Relaxed structures: Ag3SbS3

In Ag3SbS3, one Sb atom in 4 was replaced by Si, Ti or Pb. All runs used one cell of 28 atoms, in which the atoms and the lattice relaxed.

Ag3SbS3 (R3c), relaxed in LDA (VASP):
{"group": "R3c", "cell": {"a": 10.44, "c": 9.091}, "sites": [["Ag", "18b", 0.0292, 0.2752, 0.6939], ["S", "18b", 0.2036, 0.4353, 0.0399], ["Sb", "6a", 0, 0, 0.0246]]}

Si substituting for Sb in Ag3SbS3 (R3c), 1 in 4, relaxed in LDA (VASP):
{"group": "R3", "cell": {"a": 10.12, "c": 18.79}, "sites": [["Ag", "9b", 0.086, 0.6897, 0.0119], ["Ag", "9b", 0.0904, 0.3921, 0.7676], ["Ag", "9b", 0.1058, 0.3915, 0.2693], ["Ag", "9b", 0.1095, 0.6744, 0.5025], ["S", "9b", 0.0936, 0.8577, 0.1855], ["S", "9b", 0.0952, 0.5348, 0.1056], ["S", "9b", 0.0966, 0.2363, 0.9388], ["S", "9b", 0.0999, 0.8794, 0.6904], ["Sb", "3a", 0, 0, 0.0127], ["Sb", "3a", 0, 0, 0.2602], ["Sb", "3a", 0, 0, 0.5126], ["Si", "3a", 0, 0, 0.7515]]}

Ti substituting for Sb in Ag3SbS3 (R3c), 1 in 4, spin-polarized, relaxed in LDA (VASP):
{"group": "R3", "cell": {"a": 10.666, "c": 16.922}, "sites": [["Ag", "9b", 0.0129, 0.6161, 0.7264], ["Ag", "9b", 0.0481, 0.4689, 0.4647], ["Ag", "9b", 0.1369, 0.7526, 0.5211], ["Ag", "9b", 0.1787, 0.7881, 0.2774], ["S", "9b", 0.0859, 0.2281, 0.1689], ["S", "9b", 0.0945, 0.2347, 0.415], ["S", "9b", 0.0982, 0.5348, 0.3262], ["S", "9b", 0.099, 0.5504, 0.6044], ["Sb", "3a", 0, 0, 0.0074], ["Sb", "3a", 0, 0, 0.2437], ["Sb", "3a", 0, 0, 0.4876], ["Ti", "3a", 0, 0, 0.7003]]}

Pb substituting for Sb in Ag3SbS3 (R3c), 1 in 4, relaxed in LDA (VASP):
{"group": "R3", "cell": {"a": 10.386, "c": 18.28}, "sites": [["Ag", "9b", 0.0864, 0.3983, 0.7595], ["Ag", "9b", 0.0878, 0.3964, 0.2622], ["Ag", "9b", 0.0892, 0.7001, 0.0144], ["Ag", "9b", 0.0892, 0.7085, 0.5193], ["Pb", "3a", 0, 0, 0.7724], ["S", "9b", 0.0911, 0.5634, 0.3523], ["S", "9b", 0.0992, 0.5642, 0.8536], ["S", "9b", 0.1002, 0.2305, 0.435], ["S", "9b", 0.1008, 0.2317, 0.9344], ["Sb", "3a", 0, 0, 0.0118], ["Sb", "3a", 0, 0, 0.2624], ["Sb", "3a", 0, 0, 0.5131]]}
